Orthorhombic Ca4CdO5 from first principles

This crystal was built from Mg4CdO5 (Immm; itself made from MgO by substitution) by replacing Mg by Ca.

Method
We optimised the atoms and lattice with plane-wave PBEsol in VASP, keeping the symmetry. We then ran rSCAN (GPAW) on the result. For comparison we relaxed it with the machine-learned potential MACE-MPA-0.

Computing times, on virtual CPUs of a shared server
Method | k-points | One run
PBEsol (VASP) | 8×8×8 | not given
rSCAN (GPAW) | 8×8×8 | 36 min on 8 CPUs
MACE-MPA-0 | n/a | under 1 s on 1 CPU
One run is the wall time to compute the 10-atom cell from scratch, at fixed geometry with those k-points, plus any analysis of its bands, orbitals and charges, which differs between methods.

Structure
data_Ca4CdO5
_symmetry_space_group_name_H-M 'Immm'
_symmetry_Int_Tables_number 71
_cell_length_a 3.374
_cell_length_b 4.764
_cell_length_c 16.754
_cell_angle_alpha 90
_cell_angle_beta 90
_cell_angle_gamma 90
loop_
_atom_site_label
_atom_site_fract_x
_atom_site_fract_y
_atom_site_fract_z
O1 0 0.5 0
O2 0.5 0 0.1009
O3 0 0.5 0.1998
Ca1 0 0 0.1996
Ca2 0 0 0.4017
Cd1 0 0 0

Ca has 6 O at 2.36 to 2.39 Å; Cd has 6 O at 2.38 to 2.39 Å.

Stability
At 0 K, MACE-MPA-0 finds no imaginary vibration in a supercell of 80 atoms.

Properties
Property | Method and value
Band gap (eV) | PBEsol gives 2.60, rSCAN gives 3.23
Formation energy (eV/atom) | PBEsol gives −2.683, MACE-MPA-0 gives −2.721
Volume per atom (Å³) | PBEsol gives 13.47, MACE-MPA-0 gives 13.98
Bulk modulus (GPa) | MACE-MPA-0 gives 106
Harmonic-mean electron mass (m_e) | PBEsol gives 0.437

In PBEsol the gap is indirect; the valence edge is mainly O p.